Relaxed structures: InGaSSe

In InGaSSe, every In atom was replaced by Li or Au. Each began in the structure of InGaSSe, and the atoms and the lattice relaxed within its symmetry.

InGaSSe (Cm), relaxed in rVV10:
{"group": "Cm", "cell": {"a": 16.329, "b": 3.871, "c": 6.744, "beta": 97.96}, "sites": [["Ga", "2a", 0.0919, 0.5, 0.5272], ["Ga", "2a", 0.4124, 0.5, 0.9679], ["In", "2a", 0.0778, 0, 0.0283], ["In", "2a", 0.4276, 0, 0.4774], ["S", "2a", 0.1518, 0, 0.7075], ["S", "2a", 0.1545, 0.5, 0.2297], ["Se", "2a", 0.3402, 0.5, 0.6208], ["Se", "2a", 0.3419, 0, 0.1072]]}

LiGaSSe (Cm), unstable to distortion according to a learned potential, relaxed in rVV10:
{"group": "Cm", "cell": {"a": 14.396, "b": 3.703, "c": 7.014, "beta": 117.29}, "sites": [["Ga", "2a", 0.092, 0, 0.9626], ["Ga", "2a", 0.3463, 0, 0.5026], ["Li", "2a", 0.0581, 0.5, 0.4327], ["Li", "2a", 0.3549, 0.5, 0.9974], ["S", "2a", 0.4068, 0.5, 0.3829], ["S", "2a", 0.4289, 0, 0.8754], ["Se", "2a", 0.1557, 0, 0.3499], ["Se", "2a", 0.1594, 0.5, 0.8306]]}

AuGaSSe (Cm), unstable to distortion according to a learned potential, relaxed in rVV10:
{"group": "Cm", "cell": {"a": 13.438, "b": 4.001, "c": 7.187, "beta": 98.36}, "sites": [["Au", "2a", 0.1154, 0.5, 0.5434], ["Au", "2a", 0.3754, 0.5, 0.9758], ["Ga", "2a", 0.0674, 0, 0.0289], ["Ga", "2a", 0.4211, 0, 0.4794], ["S", "2a", 0.3533, 0, 0.7529], ["S", "2a", 0.3659, 0.5, 0.3117], ["Se", "2a", 0.1463, 0.5, 0.898], ["Se", "2a", 0.1572, 0, 0.3439]]}

AuGaSSe (Cm), held on the lattice of InGaSSe, relaxed in rVV10:
{"group": "Cm", "cell": {"a": 16.324, "b": 3.873, "c": 6.743, "beta": 97.94}, "sites": [["Au", "2a", 0.1022, 0, 0.0143], ["Au", "2a", 0.405, 0, 0.4927], ["Ga", "2a", 0.0635, 0.5, 0.4872], ["Ga", "2a", 0.445, 0.5, 0.9652], ["S", "2a", 0.1124, 0, 0.6678], ["S", "2a", 0.1429, 0.5, 0.2378], ["Se", "2a", 0.3407, 0.5, 0.676], ["Se", "2a", 0.3863, 0, 0.1249]]}
